Relaxed structures: Mg2Au4AgAl

Films of Mg2Au4AgAl with (11-20) faces were cut to different thicknesses. Each has the bulk's composition, and bare surfaces. Indices refer to the conventional cell of the ordered crystal (R-3m). The in-plane lattice was held at the bulk's, and all atoms relaxed.

The (11-20) surface of Mg2Au4AgAl (R-3m), 4.5 Å film, relaxed in r2SCAN:
16
Lattice="7.9706 0.0051 0 -2.6287 7.4722 0 0 0 15.2746" pbc="T T F"
Au 6.397 0.916 6.387
Mg 1.15 1.843 6.447
Mg 4.192 5.635 6.447
Au -1.055 6.561 6.387
Ag -1.314 3.736 6.547
Au 3.94 2.725 6.556
Au 1.402 4.752 6.556
Al 3.985 0.003 6.667
Al 2.671 3.739 8.608
Ag 0 0 8.728
Au 2.716 1.016 8.719
Au 2.625 6.461 8.719
Mg 5.506 1.899 8.828
Mg -0.164 5.579 8.828
Au 0.259 2.825 8.888
Au 5.083 4.652 8.888

The (11-20) surface of Mg2Au4AgAl (R-3m), 4.5 Å film, relaxed in PBEsol:
16
Lattice="7.9139 -0.0001 0 -2.6148 7.4327 0 0 0 15.2746" pbc="T T F"
Au 6.333 0.932 6.42
Mg 1.141 1.828 6.407
Mg 4.158 5.604 6.407
Au -1.034 6.501 6.42
Al 3.957 0 6.633
Au 3.913 2.715 6.583
Ag -1.307 3.716 6.624
Au 1.386 4.717 6.583
Al 2.65 3.716 8.642
Ag 0 0 8.65
Au 2.693 1.001 8.691
Au 2.606 6.431 8.691
Mg 5.466 1.888 8.868
Au 0.274 2.784 8.854
Au 5.025 4.648 8.854
Mg -0.167 5.545 8.868

The (11-20) surface of Mg2Au4AgAl (R-3m), 6.8 Å film, relaxed in r2SCAN:
24
Lattice="7.9706 0.0051 0 -2.6287 7.4722 0 0 0 17.5491" pbc="T T F"
Au 6.391 0.92 6.435
Mg 1.18 1.821 6.376
Mg 4.162 5.656 6.376
Au -1.05 6.557 6.435
Ag -1.314 3.736 6.521
Al 3.985 0.003 6.594
Au 3.852 2.789 6.607
Au 1.49 4.688 6.607
Ag 0 0 8.775
Au 2.755 0.976 8.775
Mg 5.48 1.937 8.775
Au 0.227 2.8 8.775
Al 2.671 3.739 8.775
Au 5.115 4.677 8.775
Mg -0.139 5.54 8.775
Au 2.587 6.502 8.775
Au 3.852 2.789 10.942
Au 1.49 4.688 10.942
Al 3.985 0.003 10.956
Ag -1.314 3.736 11.029
Au 6.391 0.92 11.114
Au -1.05 6.557 11.114
Mg 1.18 1.821 11.173
Mg 4.162 5.656 11.173

The (11-20) surface of Mg2Au4AgAl (R-3m), 6.8 Å film, relaxed in PBEsol:
24
Lattice="7.9139 -0.0001 0 -2.6148 7.4327 0 0 0 17.5491" pbc="T T F"
Mg 1.166 1.826 6.361
Mg 4.133 5.606 6.361
Au 6.365 0.907 6.477
Au -1.066 6.525 6.477
Al 3.957 0 6.59
Au 3.839 2.763 6.617
Ag -1.307 3.716 6.557
Au 1.46 4.67 6.617
Ag 0 0 8.775
Au 2.72 0.962 8.775
Mg 5.441 1.939 8.775
Au 0.233 2.772 8.775
Al 2.65 3.716 8.775
Au 5.066 4.66 8.775
Mg -0.142 5.493 8.775
Au 2.579 6.47 8.775
Au 3.839 2.763 10.932
Au 1.46 4.67 10.932
Al 3.957 0 10.959
Ag -1.307 3.716 10.992
Au 6.365 0.907 11.072
Au -1.066 6.525 11.072
Mg 1.166 1.826 11.188
Mg 4.133 5.606 11.188

The (11-20) surface of Mg2Au4AgAl (R-3m), 9.1 Å film, relaxed in r2SCAN:
32
Lattice="7.9706 0.0051 0 -2.6287 7.4722 0 0 0 19.8237" pbc="T T F"
Au 6.366 0.935 6.344
Au -1.024 6.542 6.344
Mg 1.187 1.816 6.441
Mg 4.155 5.661 6.441
Ag -1.314 3.736 6.536
Al 3.985 0.003 6.563
Au 3.85 2.759 6.567
Au 1.492 4.718 6.567
Ag 0 0 8.64
Mg 5.47 1.93 8.685
Al 2.671 3.739 8.695
Mg -0.128 5.547 8.685
Au 0.195 2.821 8.845
Au 5.147 4.656 8.845
Au 2.79 0.951 8.874
Au 2.552 6.526 8.874
Au 3.866 2.79 10.95
Au 1.476 4.687 10.95
Au 6.461 0.92 10.979
Au -1.119 6.557 10.979
Al 3.985 0.003 11.129
Mg 1.187 1.811 11.138
Mg 4.155 5.666 11.138
Ag -1.314 3.736 11.184
Ag 0 0 13.287
Au 2.806 0.982 13.257
Al 2.671 3.739 13.261
Au 2.536 6.495 13.257
Mg 5.469 1.925 13.383
Mg -0.127 5.552 13.383
Au 0.29 2.806 13.479
Au 5.052 4.672 13.479

The (11-20) surface of Mg2Au4AgAl (R-3m), 9.1 Å film, relaxed in PBEsol:
32
Lattice="7.9139 -0.0001 0 -2.6148 7.4327 0 0 0 19.8237" pbc="T T F"
Au 6.331 0.932 6.38
Mg 1.165 1.816 6.436
Mg 4.134 5.616 6.436
Au -1.031 6.5 6.38
Al 3.957 0 6.565
Au 3.836 2.738 6.594
Ag -1.307 3.716 6.568
Au 1.463 4.695 6.594
Ag 0 0 8.647
Mg 5.432 1.915 8.708
Al 2.65 3.716 8.716
Mg -0.132 5.517 8.708
Au 0.183 2.809 8.846
Au 5.116 4.623 8.846
Au 2.751 0.949 8.865
Au 2.548 6.484 8.865
Au 6.424 0.907 10.978
Au 3.855 2.768 10.959
Au 1.444 4.665 10.959
Au -1.125 6.526 10.978
Al 3.957 0 11.107
Mg 1.175 1.801 11.116
Mg 4.124 5.632 11.116
Ag -1.307 3.716 11.177
Au 2.77 0.979 13.23
Au 2.529 6.454 13.23
Ag 0 0 13.255
Al 2.65 3.716 13.259
Mg 5.441 1.9 13.387
Au 0.276 2.784 13.444
Au 5.023 4.649 13.444
Mg -0.142 5.533 13.387

The (11-20) surface of Mg2Au4AgAl (R-3m), 11.4 Å film, relaxed in r2SCAN:
40
Lattice="7.9706 0.0051 0 -2.6287 7.4722 0 0 0 22.0982" pbc="T T F"
Au 6.378 0.925 6.368
Mg 1.224 1.822 6.38
Ag -1.314 3.736 6.435
Mg 4.118 5.655 6.38
Au -1.036 6.553 6.368
Al 3.985 0.003 6.544
Au 3.879 2.757 6.611
Au 1.463 4.72 6.611
Ag 0 0 8.654
Au 0.191 2.858 8.717
Au 5.151 4.619 8.717
Au 2.8 0.975 8.842
Mg 5.49 1.9 8.762
Al 2.671 3.739 8.768
Mg -0.148 5.577 8.762
Au 2.542 6.502 8.842
Al 3.985 0.003 11.049
Au 6.53 0.825 11.049
Mg 1.18 1.88 11.049
Au 3.87 2.763 11.049
Ag -1.314 3.736 11.049
Au 1.472 4.714 11.049
Mg 4.162 5.597 11.049
Au -1.188 6.652 11.049
Au 2.8 0.975 13.256
Mg 5.49 1.9 13.336
Al 2.671 3.739 13.33
Mg -0.148 5.577 13.336
Au 2.542 6.502 13.256
Ag 0 0 13.444
Au 0.191 2.858 13.381
Au 5.151 4.619 13.381
Au 3.879 2.757 15.487
Au 1.463 4.72 15.487
Al 3.985 0.003 15.555
Au 6.378 0.925 15.73
Mg 1.224 1.822 15.719
Ag -1.314 3.736 15.663
Mg 4.118 5.655 15.719
Au -1.036 6.553 15.73

The (11-20) surface of Mg2Au4AgAl (R-3m), 11.4 Å film, relaxed in PBEsol:
40
Lattice="7.9139 -0.0001 0 -2.6148 7.4327 0 0 0 22.0982" pbc="T T F"
Au 6.341 0.925 6.413
Mg 1.2 1.817 6.376
Mg 4.099 5.616 6.376
Au -1.042 6.507 6.413
Ag -1.307 3.716 6.475
Al 3.957 0 6.551
Au 3.865 2.735 6.639
Au 1.434 4.698 6.639
Ag 0 0 8.669
Au 0.19 2.833 8.724
Au 5.109 4.6 8.724
Au 2.762 0.963 8.84
Mg 5.454 1.896 8.787
Al 2.65 3.716 8.775
Mg -0.155 5.537 8.787
Au 2.537 6.47 8.84
Al 3.957 0 11.049
Au 6.491 0.814 11.049
Mg 1.166 1.868 11.049
Au 3.85 2.743 11.049
Ag -1.307 3.716 11.049
Au 1.449 4.689 11.049
Mg 4.133 5.564 11.049
Au -1.192 6.619 11.049
Au 2.762 0.963 13.259
Mg 5.454 1.896 13.311
Al 2.65 3.716 13.324
Mg -0.155 5.537 13.311
Au 2.537 6.47 13.259
Ag 0 0 13.429
Au 0.19 2.833 13.374
Au 5.109 4.6 13.374
Al 3.957 0 15.547
Au 3.865 2.735 15.46
Au 1.434 4.698 15.46
Ag -1.307 3.716 15.623
Au 6.341 0.925 15.685
Mg 1.2 1.817 15.723
Mg 4.099 5.616 15.723
Au -1.042 6.507 15.685
